Computed properties of KNaP2O6 (R3)

KNaP2O6 was modelled from NaNbO3 (R3c) by relaxing it anew from a structure of space group R-3, then replacing 50% of the Na by K in an ordered pattern, then replacing Nb by P.

Quantum ESPRESSO relaxed the cell in PBE, with GBRV 1.5 ultrasoft PBE pseudopotentials, cutoffs of 45 Ry for the orbitals and 360 Ry for the density, and Gaussian smearing of 0.02 eV. That geometry also served for r2SCAN (VASP). A copy was also relaxed with the machine-learned potential SevenNet-0.

Computing times, on virtual CPUs of a shared server
Method | k-points | One run
PBE (Quantum ESPRESSO) | 5×5×5 | 3.8 min on 1 CPU
r2SCAN (VASP) | 5×5×5 | not given
SevenNet-0 | n/a | under 1 s on 1 CPU
One run is the wall time to compute the 10-atom cell from scratch, at fixed geometry with those k-points, plus any analysis of its bands, orbitals and charges, which differs between methods.

The cell's proportions changed by 25% as it relaxed. The formation energy's elemental references include orthorhombic P.

Band gap (eV): PBE gives 4.47, r2SCAN gives 5.06
Formation energy (eV/atom): PBE gives −1.868, SevenNet-0 gives −1.905
Volume per atom (Å³): PBE gives 11.47, SevenNet-0 gives 10.49
Bulk modulus (GPa): SevenNet-0 gives 42
Harmonic-mean electron mass (m_e): PBE gives 0.499

In PBE the gap is indirect; the valence edge is mainly O p.

At 0 K, SevenNet-0 finds no imaginary vibration in a supercell of 80 atoms.

data_KNaP2O6
_symmetry_space_group_name_H-M 'R3'
_symmetry_Int_Tables_number 146
_cell_length_a 4.675
_cell_length_b 4.675
_cell_length_c 18.174
_cell_angle_alpha 90
_cell_angle_beta 90
_cell_angle_gamma 120
loop_
_atom_site_label
_atom_site_fract_x
_atom_site_fract_y
_atom_site_fract_z
O1 0.3328 0.2749 0.2233
O2 0.3345 0.0611 0.1155
K1 0 0 0.357
Na1 0 0 0.6228
P1 0 0 0.1679
P2 0 0 0.836